Computed properties of Hf2ZnGa5 (Cmmm)

This crystal was built from HfGa3 (I4/mmm) by replacing 16.7% of the Ga by Zn in an ordered pattern.

How was it computed?
We optimised the atoms and lattice with plane-wave r2SCAN, keeping the symmetry. For comparison we relaxed it with the hybrid HSE06, PBEsol and the machine-learned potential PET-OMAD-S.

Computing times, on virtual CPUs of a shared AMD EPYC server
Method | k-points | One run
r2SCAN | 8×8×7 | 78 s on 1 CPU
PBEsol | 8×8×7 | 53 s on 1 CPU
HSE06 | 7×7×6 | 57 s on 8 CPUs
PET-OMAD-S | n/a | under 1 s on 1 CPU
One run is the wall time to compute the 8-atom cell from scratch, at fixed geometry with those k-points, plus any analysis of its bands, orbitals and charges, which differs between methods.

HSE06 tends to make a metal's bands too wide and its moments too large, so a GGA is often nearer to measurement. The density of states is a broadened average over interpolated bands, and can be 20% or more from the value at the Fermi level itself.

Where are the atoms?
The crystal is orthorhombic (Cmmm). Its primitive cell in extended XYZ format, in Å:
8
Lattice="-1.9393 -1.9393 -4.4649 1.9393 1.9393 -4.4649 3.8733 -3.8733 0" pbc="T T T"
Zn 0 0 -4.465
Ga 1.937 -1.937 0
Ga 1.926 0.013 -2.232
Ga 1.947 -3.887 -2.232
Ga -0.013 -1.926 -2.232
Ga 3.887 -1.947 -2.232
Hf 0 0 0
Hf 1.937 -1.937 -4.465

What is known of its stability?
At 0 K, r2SCAN finds a vibration that is very soft or unstable, though PBEsol finds no imaginary vibration at the zone centre.

What does the calculation predict?
Volume per atom (Å³): r2SCAN gives 16.77, HSE06 gives 17.04, PBEsol gives 16.51, PET-OMAD-S gives 16.53
Bulk modulus (GPa): PBEsol gives 113, PET-OMAD-S gives 107
Density of states within 0.4 eV of E_F (states/eV per atom): r2SCAN gives 0.40, HSE06 gives 0.34, PBEsol gives 0.43
Shear modulus (GPa): PBEsol gives 74, PET-OMAD-S gives 68
Debye temperature from elasticity (K): PBEsol gives 359, PET-OMAD-S gives 343

It has no band gap in r2SCAN, and the states at the Fermi level are mainly Hf d and Ga p. It has none in HSE06 either.